Relaxed structures: CrMnRh6

In CrMnRh6, one Cr atom in 4 was replaced by V or W. All runs used one cell of 32 atoms, in which the atoms and the lattice relaxed.

CrMnRh6 (P4/mmm), spin-polarized, relaxed in PBEsol:
{"group": "P4/mmm", "cell": {"a": 5.291, "c": 3.739}, "sites": [["Cr", "1a", 0, 0, 0], ["Mn", "1c", 0.5, 0.5, 0], ["Rh", "2f", 0, 0.5, 0], ["Rh", "4k", 0.2475, 0.2475, 0.5]]}

V substituting for Cr in CrMnRh6 (P4/mmm), 1 in 4, spin-polarized, relaxed in PBEsol:
{"group": "I4/mmm", "cell": {"a": 10.59, "c": 7.484}, "sites": [["Cr", "2b", 0, 0, 0.5], ["Cr", "4c", 0, 0.5, 0], ["Mn", "8h", 0.2494, 0.2494, 0], ["Rh", "8i", 0, 0.2507, 0], ["Rh", "8j", 0, 0.2503, 0.5], ["Rh", "16k", 0.1237, 0.3763, 0.25], ["Rh", "16m", 0.124, 0.124, 0.2504], ["V", "2a", 0, 0, 0]]}

W substituting for Cr in CrMnRh6 (P4/mmm), 1 in 4, spin-polarized, relaxed in PBEsol:
{"group": "I4/mmm", "cell": {"a": 10.617, "c": 7.505}, "sites": [["Cr", "2b", 0, 0, 0.5], ["Cr", "4c", 0, 0.5, 0], ["Mn", "8h", 0.2489, 0.2489, 0], ["Rh", "8i", 0, 0.2517, 0], ["Rh", "8j", 0, 0.2511, 0.5], ["Rh", "16k", 0.1234, 0.3766, 0.25], ["Rh", "16m", 0.1245, 0.1245, 0.2522], ["W", "2a", 0, 0, 0]]}
